Crystal record: TiW2MoSi8 (Pmmm)

This crystal was modelled from TaW2MoSi8 (Pmmm; itself made from WMoSi4 by substitution) by replacing Ta by Ti.

How was it computed?
r2SCAN: meta-GGA DFT, gave the structure
HSE06: hybrid DFT, relaxed for itself

Computing times, on virtual CPUs of a shared AMD EPYC server
Method | k-points | One run
r2SCAN | 9×5×4 | 46 s on 1 CPU
r2SCAN+D3(BJ) | 9×5×4 | 2.4 min on 1 CPU
HSE06 | 9×5×4 | 56 s on 4 CPUs
One run is the wall time to compute the 12-atom cell from scratch, at fixed geometry with those k-points, plus any analysis of its bands, orbitals and charges, which differs between methods.

The resistivity is only the part that phonons cause in a perfect, ordered crystal, by the Boltzmann equation with harmonic phonons and no thermal expansion. In tests, half of 74 compounds measured 1.1 to 2 times r2SCAN's value, or 1.2 to 2.1 times PBEsol's, in part from their defects. A quarter measured more, carbides often several times as much, and a few about a third less than was computed. Spin-orbit coupling is left out, and can matter with W: in tests with Ta, W, Re, Ir and Pt, leaving it out put the resistivity 4 to 36% low. The mean over directions is the inverse of the mean conductivity, and is near a polycrystal's value. HSE06 tends to make a metal's bands too wide and its moments too large, so a GGA is often nearer to measurement.

Where are the atoms?
The crystal is orthorhombic (Pmmm). Its primitive cell in extended XYZ format, in Å:
12
Lattice="3.1986 0 0 0 6.4248 0 0 0 7.8935" pbc="T T T"
Si 1.599 1.595 1.309
Si 0 0 5.259
Si 0 0 2.635
Si 1.599 1.595 6.584
Si 1.599 4.829 1.309
Si 0 3.212 5.256
Si 0 3.212 2.638
Si 1.599 4.829 6.584
Mo 0 0 0
Ti 0 3.212 0
W 1.599 1.597 3.947
W 1.599 4.828 3.947

What does the calculation predict?
Formation energy (eV/atom): r2SCAN gives −0.371, HSE06 gives −0.425
Volume per atom (Å³): r2SCAN gives 13.52, HSE06 gives 13.44
Resistivity from phonons at 300 K (mean over directions), in μΩ cm: r2SCAN gives 18.5

It has no band gap in r2SCAN. It has none in HSE06 either.

What is known of its stability?
At 0 K, r2SCAN finds no imaginary vibration in a supercell of 192 atoms.